V4MnO10 (C2/m)

The starting structure is that of V4HgO10 (C2/m), with Hg replaced by Mn.

Method
VASP relaxed the atoms and the lattice in PBE+U, with PBE PAW potentials (O, V_pv, Mn_pv), a 520 eV cutoff, Gaussian smearing of 0.05 eV, U = 3.25 eV on V d, U = 3.9 eV on Mn d and 6×2×6 k-points along the computed cell's own vectors. r2SCAN was run once at that geometry, with no U, from the same starting spins. The spins are collinear and spin–orbit coupling is left out, so no moment has an orbital part. An atom's moment is the part within a sphere round it, so the atoms' moments needn't add up to the cell's. In a test, such moments on V to Ni lay typically 0.2 to 0.4 μB from measured ordered moments. In a test, a search of spin orders like the one below ended with antiparallel spins for three in four known antiferromagnets, and with parallel ones for seven in eight ferromagnets.

Computing times, on virtual CPUs of a shared server
Method | k-points | Work | Runs | Total CPU time
PBE+U (VASP) | 6×2×6 | 1 cell of 30 atoms, relaxed | 5 | 9.2 h
r2SCAN (VASP) | 6×2×6 | 1 cell of 30 atoms, fixed geometry | 1 | 3.5 h
A total includes any relaxation, mostly from another method's geometry, and further runs for band edges, spin states, other properties or references, whose cells and meshes can differ.

The atoms moved far, or the cell changed much in shape, as it relaxed. So its bonds may not be those of the starting structure. The PBE+U formation energy is against the pure elements, each relaxed by the same method but with no U on V or Mn. It includes the fitted corrections of Wang et al. (2021) that the Materials Project uses: −0.687 eV for each O, −1.700 eV for each V and −1.668 eV for each Mn. In a test on known compounds, such values lay typically 0.05 eV per atom from measured enthalpies, and over 0.18 in one case of ten. It doesn't show whether the crystal is stable against other compounds.

Results
Net spin moment of the 30-atom cell: PBE+U gives 14.00 μB, r2SCAN gives 14.00 μB
Formation energy: PBE+U gives −2.312 eV/atom
Volume: PBE+U gives 12.17 Å³ per atom

In PBE+U the state given has parallel spins, and a gap at the computed k-points. Its spins started with sizes of 3 μB on V and 5 μB on Mn. The crystal was first relaxed from a start with parallel spins, and two other patterns of signs were then tried at that geometry. The first state is the one given. The nearest other had antiparallel spins that don't cancel, with a net moment of 4.00 μB for this cell, and lay 2 meV per atom of Mn or V above it. So small a difference leaves the true order open. The relaxation kept the symmetry of the atoms and their starting spins. Any distortions of under 0.02 Å were then averaged out.

Structure
The crystal is monoclinic (C2/m). Its 30-atom cell in JSON:
{"lattice_angstrom": [[0.0, 3.6514, 0.0], [0.4942, 0.0, 9.9773], [10.0704, -1.8257, 0.9694]], "species": ["O", "O", "O", "O", "O", "O", "O", "O", "O", "O", "O", "O", "O", "O", "O", "O", "O", "O", "O", "O", "V", "V", "V", "V", "V", "V", "V", "V", "Mn", "Mn"], "fractional": [[0.8337, 0.6402, 0.6674], [0.2231, 0.7247, 0.4462], [0.2861, 0.4365, 0.5721], [0.3459, 0.1092, 0.6918], [0.6541, 0.8908, 0.3082], [0.1663, 0.3598, 0.3326], [0.4748, 0.125, 0.9496], [0.0769, 0.0507, 0.1537], [0.3929, 0.8096, 0.7858], [0.9016, 0.3818, 0.8032], [0.2049, 0.1121, 0.4099], [0.7951, 0.8879, 0.5901], [0.9673, 0.6595, 0.9346], [0.0327, 0.3405, 0.0654], [0.6071, 0.1904, 0.2142], [0.7769, 0.2753, 0.5538], [0.7139, 0.5635, 0.4279], [0.0984, 0.6182, 0.1968], [0.5252, 0.875, 0.0504], [0.9231, 0.9493, 0.8463], [0.1848, 0.5592, 0.3696], [0.5803, 0.9931, 0.1606], [0.258, 0.227, 0.516], [0.4197, 0.0069, 0.8394], [0.8152, 0.4408, 0.6304], [0.742, 0.773, 0.484], [0.1099, 0.2379, 0.2198], [0.8901, 0.7621, 0.7802], [0.4631, 0.3324, 0.9262], [0.5369, 0.6676, 0.0738]]}

Spin moments in μB, in the same order of atoms:
PBE+U: −0.06 −0.02 0.00 −0.04 −0.04 −0.06 −0.02 −0.01 −0.01 −0.06 −0.09 −0.09 −0.04 −0.04 −0.01 −0.02 0.00 −0.06 −0.02 −0.01 1.08 0.15 1.00 0.15 1.08 1.00 0.22 0.22 4.60 4.60
r2SCAN: −0.08 −0.03 0.00 −0.04 −0.04 −0.08 −0.01 −0.01 −0.01 −0.05 −0.11 −0.11 −0.05 −0.05 −0.01 −0.03 0.00 −0.05 −0.01 −0.01 1.04 0.22 0.88 0.22 1.04 0.88 0.39 0.39 4.50 4.50